YTi2TaO8 (I-4m2)

This crystal was modelled from YSi2TaO8 (I-4m2; itself made from HfSiO4 by substitution) by replacing Si by Ti.

The geometry is from PBE (VASP, 520 eV cutoff) under symmetry constraints. Single-point runs followed with r2SCAN+rVV10 (VASP). Values from the machine-learned potential MACE-MPA-0 follow a separate relaxation.

Computing times, on virtual CPUs of a shared server
Method | k-points | One run
PBE (VASP) | 6×6×6 | 6.4 min on 1 CPU
r2SCAN+rVV10 (VASP) | 6×6×6 | 7.1 min on 2 CPUs
MACE-MPA-0 | n/a | under 1 s on 1 CPU
One run is the wall time to compute the 12-atom cell from scratch, at fixed geometry with those k-points, plus any analysis of its bands, orbitals and charges, which differs between methods.

In PBE, the valence edge lies off the points of symmetry and was only roughly located, which at times puts the hole mass 10% or more off.

data_YTi2TaO8
_symmetry_space_group_name_H-M 'I-4m2'
_symmetry_Int_Tables_number 119
_cell_length_a 6.915
_cell_length_b 6.915
_cell_length_c 6.36
_cell_angle_alpha 90
_cell_angle_beta 90
_cell_angle_gamma 90
loop_
_atom_site_label
_atom_site_fract_x
_atom_site_fract_y
_atom_site_fract_z
O1 0.207 0 0.3233
O2 0 0.3208 0.0414
Ti1 0 0.5 0.25
Ti2 0 0 0.5
Y1 0 0 0
Ta1 0.5 0 0.25

Y has 8 O at 2.23 to 2.51 Å; Ta has 8 O at 2.08 to 2.23 Å; Ti has 4 O at 1.82 Å.

Property | Method and value
Band gap (eV) | PBE gives 2.69, r2SCAN+rVV10 gives 3.10
Formation energy (eV/atom) | PBE gives −3.039, MACE-MPA-0 gives −3.154
Volume per atom (Å³) | PBE gives 12.67, MACE-MPA-0 gives 12.74
Bulk modulus (GPa) | MACE-MPA-0 gives 187
Harmonic-mean electron mass (m_e) | PBE gives 1.070
Harmonic-mean hole mass (m_e) | PBE gives 3.96

In PBE the gap is nearly direct; the valence edge is mainly O p; the conduction edge is mainly Ti d and Ta d.

At 0 K, MACE-MPA-0 finds no imaginary vibration at the zone centre.